MgHg3S2O2 (P3m1)

MgHg3S2O2 was modelled from MgZn3O4 (P3m1; itself made from ZnO by substitution) by replacing Zn by Hg, then replacing 50% of the O by S in an ordered pattern.

Our DFT code relaxed the cell in PBEsol, with our DFT code's soft PAW datasets, plane waves to 420 eV, Gaussian smearing of 0.02 eV. A copy was also relaxed with the machine-learned potential MACE-MPA-0 and PBE (VASP).

Computing times, on virtual CPUs of a shared Intel Xeon (Granite Rapids) server
Method | k-points | One run
PBEsol (our DFT code) | 8×8×2 | 67 s on 1 CPU
PBE (VASP) | 8×8×2 | not given
r2SCAN+D4 (our DFT code) | 8×8×2 | 48 s on 1 CPU
MACE-MPA-0 | n/a | 3.4 s on 1 CPU
One run is the wall time to compute the 8-atom cell from scratch, at fixed geometry with those k-points, plus any analysis of its bands, orbitals and charges, which differs between methods.

A machine-learned potential finds that this structure, once disturbed, distorts and gains at least 63 meV per atom. The formation energy's elemental references include the S8 molecule.

Formation energy (eV/atom): PBEsol gives −0.579, MACE-MPA-0 gives −0.602, PBE gives −0.518
Volume per atom (Å³): PBEsol gives 19.80, MACE-MPA-0 gives 20.78, PBE gives 20.93
Bulk modulus (GPa): MACE-MPA-0 gives 57

It has no band gap in PBEsol.

At 0 K, PBEsol finds a vibration that is very soft or unstable.

The crystal is trigonal (P3m1). Its primitive cell in POSCAR format:
MgHg3S2O2
1.0
3.7546 0 0
-1.8773 3.2516 0
0 0 12.9775
O S Mg Hg
2 2 1 3
Direct
0.6667 0.3333 0.4523
0.6667 0.3333 0.9348
0.3333 0.6667 0.1846
0.3333 0.6667 0.6704
0.3333 0.6667 0.481
0.6667 0.3333 0.2805
0.3333 0.6667 0.9917
0.6667 0.3333 0.7652

Mg has 3 O at 2.20 and 1 S at 2.46 Å.